Trigonal Co9Mn5 from first principles

This crystal was derived from Co9Pd5 (P3m1; itself made from Co by substitution) by replacing Pd by Mn.

Method
VASP relaxed the cell in PBEsol, with PBE PAW potentials (Mn_pv, Co), a 500 eV cutoff, Gaussian smearing of 0.1 eV. A copy was also relaxed with the machine-learned potential PET-OMat-S.

Computing times, on virtual CPUs of a shared Intel Xeon (Granite Rapids) server
Method | k-points | One run
PBEsol (VASP) | 14×14×1 | 6.5 min on 16 CPUs
PET-OMat-S | n/a | under 1 s on 1 CPU
One run is the wall time to compute the 14-atom cell from scratch, at fixed geometry with those k-points, plus any analysis of its bands, orbitals and charges, which differs between methods.

The formation energy's elemental references include antiferromagnetic fcc Mn. The spins were started parallel, and another order may lie lower.

Structure
Trigonal, P3m1 (No. 156), with a = 2.444 Å, c = 27.320 Å
Co 1c (2/3, 1/3, 0.1064), 1b (1/3, 2/3, 0.1787), 1c (2/3, 1/3, 0.2513), 1c (2/3, 1/3, 0.3916), 1b (1/3, 2/3, 0.4645), 1c (2/3, 1/3, 0.6779), 1b (1/3, 2/3, 0.7500), 1c (2/3, 1/3, 0.8226), 1c (2/3, 1/3, 0.9645)
Mn 1b (1/3, 2/3, 0.0358), 1b (1/3, 2/3, 0.3217), 1c (2/3, 1/3, 0.5354), 1b (1/3, 2/3, 0.6065), 1b (1/3, 2/3, 0.8932)

Properties
Method | Formation energy (eV/atom) | Spin moment per atom (μB) | Volume per atom (Å³) | Bulk modulus (GPa)
PBEsol | 0.001 | 0.44 | 10.09 | n/a
PET-OMat-S | 0.033 | n/a | 10.48 | 71

It has no band gap in PBEsol, and the states at the Fermi level are mainly Co d and Mn d. r2SCAN in our DFT code has no result, as it didn't converge within the allowed steps.

Stability
At 0 K, PET-OMat-S finds no imaginary vibration at the zone centre.